Computed properties of Li3YP2 (P-3m1)

The starting structure is a calculated one, made by putting other elements into a structure from the Materials Project or the Crystallography Open Database and relaxing it with the learned potential PET-OMat.

We optimised the atoms and lattice with plane-wave r2SCAN in VASP, keeping the symmetry. We then ran the hybrid HSE06 (VASP) on the result.

Computing times, on virtual CPUs of a shared Intel Xeon server
Method | k-points | One run
r2SCAN (VASP) | 10×10×5 | 2.7 min on 1 CPU
mBEEF (VASP) | 10×10×5 | 2.5 min on 1 CPU
MS2 (VASP) | 10×10×5 | 3.8 min on 1 CPU
CAM-B3LYP (VASP) | 6×6×3 | 6.2 min on 4 CPUs
HSE06 (VASP) | 6×6×3 | 7.1 min on 4 CPUs
RPA@r2SCAN (VASP) | n/a | 91 min on 8 CPUs
One run is the wall time to compute the 6-atom cell from scratch, at fixed geometry with those k-points, plus any analysis of its bands, orbitals and charges, which differs between methods. The RPA's time for a cell covers about twenty starts of its program, on the primitive cell and several k-meshes, which count as one run.

The formation energy's elemental references include orthorhombic P. A mobility here is the drift mobility that phonons alone allow, with no impurities, defects or alloy disorder; a Hall mobility can be 0.6 to 2 times that. It is from the Boltzmann equation at the r2SCAN geometry, with bands fitted to a separate HSE06 run and spin–orbit coupling added. The phonons and couplings are PBEsol's, as the program for them takes no meta-GGA. The phonons are adjusted to match the speeds of sound and zone-centre vibrations of r2SCAN (VASP), and PBEsol's permittivity is lowered by a rule tuned to measured ones. In tests with r2SCAN the mobility was 0.7 to 1.2 times the highest measured one for the purest crystals (Si, Ge, GaAs and InP). Across 33 crystals this ratio was typically 1.3, as it was with PBEsol, and between 0.8 and 5 in four cases out of five. A change of under about 10% can be numerical.

data_Li3YP2
_symmetry_space_group_name_H-M 'P-3m1'
_symmetry_Int_Tables_number 164
_cell_length_a 4.101
_cell_length_b 4.101
_cell_length_c 6.609
_cell_angle_alpha 90
_cell_angle_beta 90
_cell_angle_gamma 120
loop_
_atom_site_label
_atom_site_fract_x
_atom_site_fract_y
_atom_site_fract_z
Li1 0 0 0
Li2 0.3333 0.6667 0.1457
P1 0.6667 0.3333 0.2468
Y1 0 0 0.5

At 0 K, r2SCAN finds no imaginary vibration at the zone centre. The RPA's numerical error is about 5 meV per atom in a crystal with a clear gap and 15 in one without, or at times three times that, so it doesn't resolve smaller differences. In RPA@r2SCAN (VASP), at the r2SCAN geometry, this crystal's formation energy from the elements is −1.163 eV/atom.

Band gap (eV): r2SCAN gives 0.57, HSE06 gives 0.83
Formation energy (eV/atom): r2SCAN gives −1.183
Volume per atom (Å³): r2SCAN gives 16.04
Electron mobility at 300 K (mean over directions), in cm²/(V s): r2SCAN gives 157

In r2SCAN the gap is indirect; the valence edge is mainly P p; the conduction edge is mainly Y d. CAM-B3LYP typically makes a semiconductor's gap 2.5 eV too wide. The hybrid CAM-B3LYP in the program VASP disagrees on the band gap, giving 3.33 eV. PBEsol in the program Quantum ESPRESSO disagrees on the band gap, giving 0.11 eV.